Computed properties of Hf3Si3N8 (C2)

Hf3Si3N8 was derived from Ge3N4 (I-43d) by replacing 50% of the Ge by Si in an ordered pattern, then replacing Ge by Hf.

How was it computed?
We optimised the atoms and lattice with plane-wave PBEsol in Quantum ESPRESSO, keeping the symmetry. We then ran the hybrid HSE06@PBE (GPAW) on the result. For comparison we relaxed it with the machine-learned potential MACE-MPA-0.

Computing times, on virtual CPUs of a shared server
Method | k-points | One run
PBEsol (Quantum ESPRESSO) | 6×6×6 | not given
TASK (GPAW) | 6×6×6 | 9.5 min on 8 CPUs
HSE06@PBE (GPAW) | 3×3×3 | 4.8 min on 4 CPUs
MACE-MPA-0 | n/a | under 1 s on 1 CPU
One run is the wall time to compute the 14-atom cell from scratch, at fixed geometry with those k-points, plus any analysis of its bands, orbitals and charges, which differs between methods.

A machine-learned potential finds that this structure, once disturbed, distorts and gains at least 56 meV per atom.

Where are the atoms?
The crystal is monoclinic (C2). Its primitive cell in POSCAR format:
Hf3Si3N8
1.0
-3.6745 3.2431 3.301
3.6745 -3.3461 3.4022
3.6745 3.3461 -3.4022
N Si Hf
8 3 3
Direct
0.5073 0.0651 0.0105
0.0282 0.4967 0.439
0.5625 0.5149 0.522
0.9375 0.4595 0.9524
0.0068 0.0515 0.0402
0.4718 0.9108 0.4685
0.4932 0.5334 0.0447
0.9927 0.0032 0.5578
0.8735 0.2625 0.1053
0.25 0.1668 0.9168
0.6265 0.7317 0.389
0.75 0.2991 0.5491
0.0602 0.8137 0.2513
0.4398 0.6911 0.7535

What does the calculation predict?
Property | PBEsol | HSE06@PBE | MACE-MPA-0
Band gap (eV) | 1.76 | 2.96 | n/a
Formation energy (eV/atom) | −1.337 | n/a | −1.230
Volume per atom (Å³) | 11.59 | n/a | 11.80
Bulk modulus (GPa) | n/a | n/a | 167

In PBEsol the gap is nearly direct; the valence edge is mainly N p; the conduction edge is mainly Hf d.

What is known of its stability?
At 0 K, MACE-MPA-0 finds no imaginary vibration at the zone centre.